Relaxed structures: Mo3MnGa2C2

In Mo3MnGa2C2, every Ga atom was replaced by Al, In or Sn. Each began in the structure of Mo3MnGa2C2, and the atoms and the lattice relaxed within its symmetry.

Mo3MnGa2C2 (P3m1), spin-polarized, relaxed in PBEsol (VASP):
{"group": "P3m1", "cell": {"a": 2.993, "c": 12.829}, "sites": [["C", "1c", "2/3", "1/3", 0.422], ["C", "1c", "2/3", "1/3", 0.9036], ["Ga", "1a", 0, 0, 0.6807], ["Ga", "1b", "1/3", "2/3", 0.1637], ["Mn", "1b", "1/3", "2/3", 0.834], ["Mo", "1a", 0, 0, 0.3288], ["Mo", "1a", 0, 0, 0.9992], ["Mo", "1b", "1/3", "2/3", 0.515]]}

Mo3MnSn2C2 (P3m1), held on the lattice of Mo3MnGa2C2, spin-polarized, relaxed in r2SCAN (VASP):
{"group": "P3m1", "cell": {"a": 3.032, "c": 12.912}, "sites": [["C", "1c", "2/3", "1/3", 0.4228], ["C", "1c", "2/3", "1/3", 0.9036], ["Mn", "1b", "1/3", "2/3", 0.8351], ["Mo", "1a", 0, 0, 0.336], ["Mo", "1a", 0, 0, 0.9941], ["Mo", "1b", "1/3", "2/3", 0.5105], ["Sn", "1a", 0, 0, 0.68], ["Sn", "1b", "1/3", "2/3", 0.1648]]}

Mo3MnSn2C2 (P3m1), held on the lattice of Mo3MnGa2C2, spin-polarized, relaxed in PBEsol (VASP):
{"group": "P3m1", "cell": {"a": 2.993, "c": 12.829}, "sites": [["C", "1c", "2/3", "1/3", 0.423], ["C", "1c", "2/3", "1/3", 0.8982], ["Mn", "1b", "1/3", "2/3", 0.84], ["Mo", "1a", 0, 0, 0.3342], ["Mo", "1a", 0, 0, 0.9935], ["Mo", "1b", "1/3", "2/3", 0.5115], ["Sn", "1a", 0, 0, 0.6834], ["Sn", "1b", "1/3", "2/3", 0.1631]]}
